Relaxed structures: Au14ZnIn

One point defect at a time was put into Au14ZnIn: In interstitial; B interstitial; H interstitial. The perfect cell has 32 atoms. Its lattice was held, and the atoms relaxed.

Au14ZnIn (P4/mmm), relaxed in r2SCAN:
{"group": "P4/mmm", "cell": {"a": 5.83, "c": 8.252}, "sites": [["Au", "1a", 0, 0, 0], ["Au", "1c", 0.5, 0.5, 0], ["Au", "2e", 0, 0.5, 0.5], ["Au", "2f", 0, 0.5, 0], ["Au", "8r", 0.2534, 0.2534, 0.2532], ["In", "1b", 0, 0, 0.5], ["Zn", "1d", 0.5, 0.5, 0.5]]}

Au14ZnIn (P4/mmm), relaxed in PBEsol:
{"group": "P4/mmm", "cell": {"a": 5.769, "c": 8.195}, "sites": [["Au", "1a", 0, 0, 0], ["Au", "1c", 0.5, 0.5, 0], ["Au", "2e", 0, 0.5, 0.5], ["Au", "2f", 0, 0.5, 0], ["Au", "8r", 0.2531, 0.2531, 0.2524], ["In", "1b", 0, 0, 0.5], ["Zn", "1d", 0.5, 0.5, 0.5]]}

A neutral In interstitial in Au14ZnIn (P4/mmm), 32-atom cell, relaxed in r2SCAN:
{"group": "P4mm", "cell": {"a": 8.245, "c": 8.252}, "sites": [["Au", "1a", 0, 0, 0.0339], ["Au", "1b", 0.5, 0.5, 0.7769], ["Au", "2c", 0, 0.5, 0.0242], ["Au", "4d", 0.2521, 0.2521, 0.5183], ["Au", "4d", 0.2607, 0.2607, 0.0087], ["Au", "4e", 0, 0.2314, 0.7764], ["Au", "4e", 0, 0.2446, 0.2704], ["Au", "4f", 0.1846, 0.5, 0.7416], ["Au", "4f", 0.2258, 0.5, 0.2711], ["In", "1a", 0, 0, 0.5152], ["In", "1b", 0.5, 0.5, 0.084], ["In", "1b", 0.5, 0.5, 0.4648], ["Zn", "2c", 0, 0.5, 0.4906]]}

A neutral In interstitial in Au14ZnIn (P4/mmm), 32-atom cell, relaxed in PBEsol:
{"group": "P4mm", "cell": {"a": 8.159, "c": 8.195}, "sites": [["Au", "1a", 0, 0, 0.0305], ["Au", "1b", 0.5, 0.5, 0.7824], ["Au", "2c", 0, 0.5, 0.0243], ["Au", "4d", 0.2515, 0.2515, 0.5179], ["Au", "4d", 0.2602, 0.2602, 0.0081], ["Au", "4e", 0, 0.2319, 0.7743], ["Au", "4e", 0, 0.2447, 0.2674], ["Au", "4f", 0.1859, 0.5, 0.7431], ["Au", "4f", 0.2262, 0.5, 0.2725], ["In", "1a", 0, 0, 0.5127], ["In", "1b", 0.5, 0.5, 0.0877], ["In", "1b", 0.5, 0.5, 0.47], ["Zn", "2c", 0, 0.5, 0.4924]]}

A neutral B interstitial in Au14ZnIn (P4/mmm), 32-atom cell, relaxed in r2SCAN:
{"group": "Cmm2", "cell": {"a": 11.66, "b": 11.66, "c": 8.252}, "sites": [["Au", "2a", 0, 0, 0.0171], ["Au", "2a", 0, 0, 0.4883], ["Au", "2b", 0, 0.5, 0.4894], ["Au", "2b", 0, 0.5, 0.9902], ["Au", "4c", 0.25, 0.25, 0.4897], ["Au", "4c", 0.25, 0.25, 0.9954], ["Au", "4d", 0.2484, 0, 0.9928], ["Au", "4e", 0, 0.2501, 0.992], ["Au", "8f", 0.1226, 0.3759, 0.7387], ["Au", "8f", 0.1231, 0.3748, 0.2414], ["Au", "8f", 0.1241, 0.1298, 0.2513], ["Au", "8f", 0.1285, 0.1335, 0.7356], ["B", "2a", 0, 0, 0.7604], ["In", "4d", 0.247, 0.5, 0.4878], ["Zn", "4e", 0, 0.2581, 0.4854]]}

A neutral B interstitial in Au14ZnIn (P4/mmm), 32-atom cell, relaxed in PBEsol:
{"group": "Cmm2", "cell": {"a": 11.539, "b": 11.539, "c": 8.195}, "sites": [["Au", "2a", 0, 0, 0.0152], ["Au", "2a", 0, 0, 0.4877], ["Au", "2b", 0, 0.5, 0.4893], ["Au", "2b", 0, 0.5, 0.9913], ["Au", "4c", 0.25, 0.25, 0.4891], ["Au", "4c", 0.25, 0.25, 0.9959], ["Au", "4d", 0.2481, 0, 0.9922], ["Au", "4e", 0, 0.2496, 0.9918], ["Au", "8f", 0.1224, 0.3761, 0.7397], ["Au", "8f", 0.1231, 0.3748, 0.2412], ["Au", "8f", 0.1244, 0.1293, 0.2496], ["Au", "8f", 0.1292, 0.1337, 0.7371], ["B", "2a", 0, 0, 0.7578], ["In", "4d", 0.2473, 0.5, 0.4884], ["Zn", "4e", 0, 0.2564, 0.4867]]}

A neutral H interstitial in Au14ZnIn (P4/mmm), 32-atom cell, relaxed in r2SCAN:
33
Lattice="0 0 8.2449 0 -8.2449 0 8.2524 0 0" pbc="T T T"
Au 0.048 -8.229 0.569
Zn 4.192 -8.225 0.589
Au 2.121 -6.165 0.589
Au 6.188 -6.21 0.558
Au 0.003 -4.125 0.582
In 4.174 -4.108 0.566
Au 2.119 -2.036 0.57
Au 6.191 -2.011 0.576
Au 2.138 -8.234 2.598
Au 6.206 -8.224 2.593
Au 0.029 -6.161 2.618
Au 4.166 -6.173 2.63
Au 2.121 -4.132 2.622
Au 0.048 -2.051 2.628
Au 4.181 -2.028 2.59
Au 6.188 -4.101 2.668
Au 0.005 -8.175 4.632
Au 2.233 -2.174 4.633
In 4.174 -8.229 4.686
Au 2.138 -6.14 4.691
Au 6.206 -6.136 4.681
Au 0.048 -4.112 4.686
Zn 4.192 -4.131 4.683
Au 6.202 -2.07 4.684
H 1.037 -1.014 5.716
Au 4.181 -6.132 6.73
Au 2.119 -4.113 6.738
Au 6.191 -4.119 6.713
Au 6.202 -8.227 6.772
Au 0.048 -6.171 6.753
Au 8.232 -2.109 6.811
Au 4.174 -2.049 6.751
Au 2.233 -8.175 6.876

A neutral H interstitial in Au14ZnIn (P4/mmm), 32-atom cell, relaxed in PBEsol:
33
Lattice="0 0 8.159 0 -8.159 0 8.1953 0 0" pbc="T T T"
Au 0.046 -8.144 0.562
Zn 4.16 -8.141 0.58
Au 2.106 -6.104 0.583
Au 6.158 -6.137 0.554
Au 0.016 -4.081 0.575
In 4.143 -4.065 0.56
Au 2.101 -2.014 0.565
Au 6.154 -1.997 0.571
Au 2.113 -8.149 2.574
Au 6.163 -8.138 2.563
Au 0.031 -6.095 2.589
Au 4.138 -6.109 2.603
Au 2.106 -4.088 2.598
Au 6.158 -4.06 2.631
Au 0.045 -2.028 2.601
Au 4.151 -2.013 2.571
In 4.147 -8.143 4.637
Au 8.189 -8.091 4.585
Au 2.113 -6.08 4.643
Au 6.163 -6.069 4.632
Au 0.046 -4.068 4.639
Zn 4.16 -4.086 4.635
Au 2.197 -2.137 4.585
Au 6.165 -2.049 4.636
H 1.059 -1.003 5.656
Au 6.165 -8.142 6.702
Au 0.045 -6.107 6.682
Au 4.151 -6.077 6.667
Au 2.101 -4.071 6.667
Au 6.154 -4.077 6.65
Au 8.177 -2.083 6.736
Au 4.143 -2.028 6.681
Au 2.197 -8.091 6.79
